Computed properties of Ti3TaAl8 (Imm2)

The starting structure is that of TiAl2 (I4_1/amd), with 1/4 of the Ti replaced by Ta in one ordered arrangement.

The geometry is from PBEsol (VASP, 450 eV cutoff) under symmetry constraints. Values from the machine-learned potential PET-OMat-S follow a separate relaxation.

Computing times, on virtual CPUs of a shared server
Method | k-points | Work | Runs | Total CPU time
PBEsol (VASP) | 8×8×8 | 6 cells of 12 atoms, relaxed | 26 | 2.9 h
r2SCAN (VASP) | 8×8×8 | 2 cells of 12 atoms, relaxed | 8 | 3.3 h
PET-OMat-S | n/a | 6 cells of 12 atoms, relaxed, some with phonons and elastic constants | 143 | 1.2 min
This crystal was computed as one of a series. A total includes any relaxation, mostly from another method's geometry, and further runs for band edges, spin states, other properties or references, whose cells and meshes can differ.

The density of states is a broadened average over interpolated bands, and can be 20% or more from the value at the Fermi level itself.

Method | Formation energy (eV/atom) | Volume per atom (Å³) | Bulk modulus (GPa) | Density of states within 0.4 eV of E_F (states/eV per atom)
PBEsol | −0.389 | 15.62 | n/a | 0.47
PET-OMat-S | −0.392 | 15.99 | 111 | n/a

It has no band gap in PBEsol. The force field EAM disagrees on the bulk modulus, giving 63 GPa.

At 0 K, PET-OMat-S finds no imaginary vibration in a supercell of 48 atoms.

The crystal is orthorhombic (Imm2). Its primitive cell in extended XYZ format, in Å:
12
Lattice="-3.9295 0 0 0 0 3.942 -1.9647 12.0968 -1.971" pbc="T T T"
Al -1.965 2.074 1.971
Al -1.965 6.072 1.971
Al -3.929 6.078 0
Al -3.929 3.932 1.971
Al -3.929 8.15 1.971
Al -1.965 12.096 0
Al -3.929 12.08 1.971
Al -3.929 10.004 0
Ti -1.965 7.939 0
Ti -3.929 1.876 0
Ti -1.965 10.212 1.971
Ta -1.965 4.166 0